Relaxed structures: Al8C3N4

In Al8C3N4, one Al atom in 24 (next to 3 C) was replaced by Be or Ta. All runs used one cell of 45 atoms, in which the atoms and the lattice relaxed.

Be substituting for Al (next to 3 C) in Al8C3N4 (R-3m), 1 in 24, relaxed in r2SCAN:
45
Lattice="4.7749 -2.7568 0 0 -5.5136 0 0 1.8379 -18.5484" pbc="T T T"
C 0 -3.675 -18.525
C 3.184 -3.676 -18.529
C 1.591 -0.919 -18.529
Al 3.183 -5.511 -17.552
Al 1.592 -2.754 -17.552
Al 0 -0.005 -17.552
N 3.18 -5.512 -15.719
N 1.595 -2.755 -15.719
N 0 -0.004 -15.719
Al 0 -3.676 -15.062
Al 3.183 -3.676 -15.038
Al 1.592 -0.919 -15.038
N 0 -3.676 -13.238
N 3.183 -3.676 -13.201
N 1.592 -0.919 -13.201
Al 3.203 -5.525 -12.52
Al 1.572 -2.768 -12.52
Al 0 0.022 -12.52
C 3.27 -5.564 -10.572
C 1.505 -2.807 -10.572
C 0 0.1 -10.572
Be 0 -3.676 -10.426
Al 3.183 -3.676 -10.236
Al 1.592 -0.919 -10.236
Al 3.262 -5.559 -8.469
Al 1.513 -2.802 -8.469
Al 0 0.091 -8.469
C 3.183 -3.676 -8.021
C 1.592 -0.919 -8.021
C 0 -3.676 -7.793
Al 3.183 -3.676 -6.039
Al 1.592 -0.919 -6.039
Al 0 -3.676 -5.911
N 3.162 -5.501 -5.3
N 1.613 -2.744 -5.3
N 0 -0.025 -5.301
Al 3.17 -5.506 -3.472
Al 1.605 -2.749 -3.472
Al 0 -0.015 -3.473
N 0 -3.676 -2.806
N 3.184 -3.676 -2.784
N 1.591 -0.919 -2.784
Al 0 -3.676 -0.973
Al 3.184 -3.675 -0.958
Al 1.591 -0.919 -0.958

Be substituting for Al (next to 3 C) in Al8C3N4 (R-3m), 1 in 24, relaxed in PBEsol:
45
Lattice="4.7773 -2.7582 0 0 -5.5163 0 0 1.8389 -18.5847" pbc="T T T"
C 0 -3.676 -18.56
C 3.186 -3.678 -18.564
C 1.591 -0.92 -18.564
Al 3.184 -5.513 -17.582
Al 1.593 -2.755 -17.582
Al 0 -0.006 -17.582
N 3.181 -5.514 -15.741
N 1.596 -2.756 -15.741
N 0 -0.005 -15.741
Al 0 -3.678 -15.093
Al 3.185 -3.677 -15.064
Al 1.593 -0.919 -15.064
N 0 -3.678 -13.261
N 3.185 -3.677 -13.218
N 1.592 -0.919 -13.218
Al 3.206 -5.529 -12.544
Al 1.571 -2.77 -12.544
Al 0 0.025 -12.544
C 3.278 -5.57 -10.591
C 1.5 -2.812 -10.591
C 0 0.107 -10.591
Be 0 -3.677 -10.441
Al 3.185 -3.677 -10.266
Al 1.592 -0.919 -10.266
Al 3.264 -5.562 -8.491
Al 1.513 -2.804 -8.491
Al 0 0.092 -8.491
C 3.185 -3.677 -8.04
C 1.592 -0.919 -8.04
C 0 -3.677 -7.803
Al 3.185 -3.678 -6.053
Al 1.592 -0.919 -6.053
Al 0 -3.677 -5.915
N 3.162 -5.503 -5.316
N 1.615 -2.745 -5.316
N 0 -0.026 -5.316
Al 3.171 -5.508 -3.48
Al 1.606 -2.75 -3.48
Al 0 -0.016 -3.48
N 0 -3.678 -2.82
N 3.185 -3.677 -2.795
N 1.592 -0.919 -2.795
Al 0 -3.678 -0.978
Al 3.186 -3.677 -0.962
Al 1.592 -0.919 -0.962

Be substituting for Al (next to 3 C) in Al8C3N4 (R-3m), 1 in 24, relaxed in HSE06:
45
Lattice="4.7687 -2.7532 0 0 -5.5065 0 0 1.8356 -18.5406" pbc="T T T"
C 0 -3.67 -18.516
C 3.18 -3.671 -18.52
C 1.589 -0.918 -18.52
Al 3.179 -5.504 -17.538
Al 1.59 -2.75 -17.538
Al 0 -0.006 -17.538
N 3.176 -5.504 -15.711
N 1.593 -2.751 -15.711
N 0 -0.004 -15.711
Al 0 -3.671 -15.052
Al 3.179 -3.671 -15.026
Al 1.59 -0.918 -15.026
N 0 -3.671 -13.233
N 3.179 -3.671 -13.194
N 1.59 -0.918 -13.194
Al 3.199 -5.518 -12.511
Al 1.569 -2.765 -12.511
Al 0 0.023 -12.511
C 3.268 -5.558 -10.568
C 1.5 -2.805 -10.568
C 0 0.103 -10.568
Be 0 -3.671 -10.43
Al 3.179 -3.671 -10.239
Al 1.59 -0.918 -10.239
Al 3.26 -5.553 -8.474
Al 1.509 -2.8 -8.474
Al 0 0.093 -8.474
C 3.179 -3.671 -8.018
C 1.59 -0.918 -8.018
C 0 -3.671 -7.784
Al 3.179 -3.671 -6.04
Al 1.59 -0.918 -6.04
Al 0 -3.671 -5.906
N 3.157 -5.494 -5.296
N 1.612 -2.74 -5.296
N 0 -0.026 -5.297
Al 3.166 -5.499 -3.473
Al 1.603 -2.745 -3.473
Al 0 -0.016 -3.474
N 0 -3.671 -2.804
N 3.179 -3.671 -2.781
N 1.589 -0.918 -2.781
Al 0 -3.672 -0.976
Al 3.18 -3.671 -0.961
Al 1.589 -0.917 -0.961

Ta substituting for Al (next to 3 C) in Al8C3N4 (R-3m), 1 in 24, relaxed in r2SCAN:
45
Lattice="4.8548 -2.8029 0 0 -5.6058 0 0 1.8686 -18.3017" pbc="T T T"
Al 3.24 -5.608 -17.381
Al 1.615 -2.805 -17.381
Al 0 0.005 -17.381
N 3.241 -5.609 -15.503
N 1.614 -2.806 -15.503
N 0 0.005 -15.504
Al 0 -3.737 -14.916
Al 3.237 -3.737 -14.944
Al 1.618 -0.934 -14.944
N 3.237 -3.737 -13.07
N 1.618 -0.934 -13.07
N 0 -3.737 -13.016
Al 3.211 -5.591 -12.471
Al 1.644 -2.788 -12.471
Al 0 -0.029 -12.471
C 3.184 -5.575 -10.483
C 1.671 -2.772 -10.483
C 0 -0.061 -10.483
Ta 0 -3.737 -10.043
Al 3.236 -3.737 -10.014
Al 1.618 -0.934 -10.014
Al 3.2 -5.585 -8.076
Al 1.654 -2.782 -8.076
Al 0 -0.042 -8.077
C 0 -3.737 -7.908
C 3.237 -3.737 -7.832
C 1.618 -0.934 -7.832
Al 0 -3.737 -5.857
Al 3.237 -3.737 -5.853
Al 1.618 -0.934 -5.853
N 3.244 -5.61 -5.28
N 1.611 -2.807 -5.28
N 0 0.009 -5.279
Al 3.239 -5.607 -3.391
Al 1.616 -2.804 -3.391
Al 0 0.003 -3.39
N 0 -3.737 -2.83
N 3.236 -3.737 -2.836
N 1.619 -0.935 -2.836
Al 3.235 -3.738 -0.952
Al 1.619 -0.935 -0.952
Al 0 -3.736 -0.948
C 3.236 -5.606 -0.017
C 1.619 -2.803 -0.017
C 0 0 -0.023

Ta substituting for Al (next to 3 C) in Al8C3N4 (R-3m), 1 in 24, relaxed in PBEsol:
45
Lattice="4.8606 -2.8063 0 0 -5.6126 0 0 1.8709 -18.3207" pbc="T T T"
Al 3.243 -5.615 -17.387
Al 1.617 -2.809 -17.387
Al 0 0.005 -17.387
N 3.245 -5.615 -15.506
N 1.616 -2.809 -15.506
N 0 0.006 -15.506
Al 0 -3.742 -14.922
Al 3.241 -3.742 -14.949
Al 1.62 -0.935 -14.949
N 3.24 -3.742 -13.071
N 1.62 -0.935 -13.071
N 0 -3.742 -13.019
Al 3.217 -5.599 -12.475
Al 1.644 -2.793 -12.475
Al 0 -0.027 -12.475
C 3.19 -5.584 -10.487
C 1.671 -2.777 -10.487
C 0 -0.058 -10.487
Ta 0 -3.742 -10.049
Al 3.24 -3.742 -10.021
Al 1.62 -0.935 -10.021
Al 3.205 -5.592 -8.091
Al 1.656 -2.786 -8.091
Al 0 -0.041 -8.092
C 0 -3.742 -7.925
C 3.24 -3.742 -7.847
C 1.62 -0.935 -7.847
Al 0 -3.742 -5.872
Al 3.241 -3.742 -5.866
Al 1.62 -0.935 -5.866
N 3.248 -5.617 -5.297
N 1.612 -2.811 -5.297
N 0 0.009 -5.296
Al 3.243 -5.614 -3.405
Al 1.617 -2.808 -3.405
Al 0 0.003 -3.404
N 3.24 -3.742 -2.852
N 1.621 -0.936 -2.852
N 0 -3.741 -2.845
Al 0 -3.74 -0.962
Al 3.239 -3.742 -0.965
Al 1.621 -0.936 -0.965
C 3.24 -5.612 -0.016
C 1.62 -2.806 -0.016
C 0 0 -0.022

Ta substituting for Al (next to 3 C) in Al8C3N4 (R-3m), 1 in 24, relaxed in HSE06:
45
Lattice="4.8505 -2.8005 0 0 -5.6009 0 0 1.867 -18.2675" pbc="T T T"
Al 3.237 -5.603 -17.344
Al 1.614 -2.803 -17.344
Al 0 0.005 -17.344
N 3.238 -5.604 -15.469
N 1.612 -2.803 -15.469
N 0 0.005 -15.469
Al 0 -3.734 -14.888
Al 3.234 -3.734 -14.915
Al 1.617 -0.934 -14.915
N 0 -3.734 -12.989
N 3.234 -3.734 -13.042
N 1.617 -0.933 -13.042
Al 3.208 -5.586 -12.449
Al 1.642 -2.786 -12.449
Al 0 -0.029 -12.449
C 3.183 -5.572 -10.46
C 1.668 -2.771 -10.46
C 0 -0.059 -10.46
Ta 0 -3.734 -10.026
Al 3.234 -3.734 -9.995
Al 1.617 -0.934 -9.995
Al 3.196 -5.579 -8.057
Al 1.654 -2.779 -8.057
Al 0 -0.043 -8.058
C 0 -3.734 -7.9
C 3.234 -3.734 -7.817
C 1.617 -0.933 -7.817
Al 0 -3.734 -5.845
Al 3.234 -3.734 -5.839
Al 1.617 -0.933 -5.839
N 3.242 -5.606 -5.274
N 1.609 -2.805 -5.274
N 0 0.009 -5.273
Al 3.237 -5.603 -3.386
Al 1.614 -2.802 -3.386
Al 0 0.003 -3.385
N 0 -3.733 -2.832
N 3.233 -3.734 -2.839
N 1.617 -0.934 -2.839
Al 0 -3.732 -0.953
Al 3.232 -3.735 -0.957
Al 1.618 -0.934 -0.957
C 3.233 -5.601 -0.018
C 1.617 -2.8 -0.018
C 0 0 -0.024
